Relaxed structures: ZrTi3Si4

The amount of Al in ZrTi3Si4 was varied, by putting it in place of one Si atom (site 1 of 4) in cells of 64, 32 and 16 atoms. In each cell the atoms and the lattice relaxed.

Al substituting for Si (site 1 of 4) in ZrTi3Si4 (Pm), 3.12% Al, relaxed in PBEsol:
64
Lattice="-10.1271 0 -0.0593 -5.0246 -7.3291 6.5719 -5.0246 7.3291 6.5719" pbc="T T T"
Zr -6.936 -0.029 2.079
Zr -1.864 -0.001 2.126
Si -9.391 -0.004 2.986
Si -4.329 0.002 3.03
Si -10.811 -1.837 3.602
Si -5.744 -1.838 3.632
Si -10.816 1.832 3.597
Al -5.787 1.832 3.678
Ti -13.283 -1.84 4.391
Ti -8.219 -1.833 4.422
Ti -13.255 1.832 4.397
Ti -8.298 1.832 4.447
Ti -10.74 -3.67 5.377
Ti -5.673 -3.667 5.409
Ti -5.66 -0.063 5.448
Ti -10.735 0.002 5.374
Ti -10.735 3.663 5.374
Ti -5.66 3.728 5.448
Si -13.378 -3.669 6.203
Si -8.32 -3.666 6.231
Si -13.37 -0.001 6.202
Si -8.316 -0.008 6.239
Si -13.37 3.666 6.202
Si -8.316 3.672 6.239
Si -11.882 -1.829 6.727
Si -11.878 1.832 6.733
Si -6.808 1.832 6.728
Si -11.882 5.494 6.727
Si -11.878 -5.497 6.756
Si -6.823 -5.497 6.766
Si -6.828 -1.845 6.776
Si -6.828 5.51 6.776
Ti -14.506 -5.497 7.673
Ti -9.431 -5.497 7.683
Ti -14.504 -1.832 7.667
Ti -9.442 -1.832 7.704
Ti -14.499 1.832 7.666
Ti -9.435 1.832 7.702
Ti -14.504 5.497 7.667
Ti -9.442 5.497 7.704
Zr -6.889 -3.663 8.698
Zr -11.96 -3.635 8.651
Zr -11.942 0.003 8.664
Zr -6.881 0.008 8.689
Zr -11.942 3.661 8.664
Zr -6.881 3.657 8.689
Si -14.416 -3.661 9.558
Si -9.354 -3.667 9.602
Si -14.405 0.001 9.559
Si -9.342 0.003 9.59
Si -14.405 3.664 9.559
Si -9.342 3.661 9.59
Si -15.836 -1.828 10.173
Si -10.769 -1.827 10.204
Si -15.83 1.832 10.172
Si -10.768 1.832 10.208
Ti -18.307 -1.824 10.963
Ti -13.244 -1.831 10.994
Ti -18.304 1.832 10.963
Ti -13.241 1.832 10.992
Ti -15.764 0.005 11.949
Ti -10.698 0.002 11.981
Si -18.403 0.004 12.774
Si -13.345 0.001 12.802

Al substituting for Si (site 1 of 4) in ZrTi3Si4 (Pm), 6.25% Al, relaxed in PBEsol:
32
Lattice="-5.0329 0 6.5787 5.1122 0 6.639 -5.0726 7.3365 -0.0302" pbc="T T T"
Ti -4.425 5.507 1.128
Zr -1.862 3.662 2.115
Si 0.739 0.002 3.049
Si -4.333 3.668 3.03
Si -5.755 5.51 3.629
Si -0.69 1.834 3.654
Ti -3.128 1.834 4.458
Ti 1.839 1.834 4.51
Ti -3.159 5.509 4.455
Ti -0.611 0.008 5.441
Ti -5.668 3.73 5.447
Ti -0.611 3.66 5.441
Si -3.247 0.004 6.267
Si -3.247 3.664 6.267
Si 1.816 3.675 6.304
Si -3.256 7.33 6.274
Si -1.748 1.834 6.825
Si 3.327 1.834 6.792
Si -6.836 5.511 6.775
Si -1.763 5.494 6.805
Ti -4.381 1.834 7.735
Ti 0.706 1.834 7.75
Ti -4.385 5.498 7.737
Zr -1.834 3.694 8.723
Zr -6.907 7.311 8.693
Zr 3.25 0.006 8.754
Si -4.294 3.666 9.627
Si 0.779 0 9.669
Si -5.715 5.495 10.238
Al -0.675 1.834 10.317
Ti -3.119 5.496 11.064
Ti -5.628 7.275 12.056

Al substituting for Si (site 1 of 4) in ZrTi3Si4 (Pm), 12.5% Al, relaxed in PBEsol:
16
Lattice="-5.0914 3.6783 -0.0334 5.0914 3.6783 0.0334 -0.044 -3.6783 -6.6202" pbc="T T T"
Si -1.832 -1.839 -6.48
Si -1.846 1.839 -6.385
Ti 0.609 -1.839 -5.462
Ti 0.624 1.839 -5.489
Zr -1.925 -0.034 -4.515
Zr 3.167 0.034 -4.482
Si 0.692 0.008 -3.559
Si 0.692 3.671 -3.559
Al -0.767 1.839 -2.915
Si 4.369 1.839 -2.937
Ti -3.288 1.839 -2.137
Ti 1.915 1.839 -2.122
Ti -0.634 -0.067 -1.135
Ti -0.634 3.745 -1.135
Si -3.293 3.688 -0.341
Si 1.798 3.669 -0.307
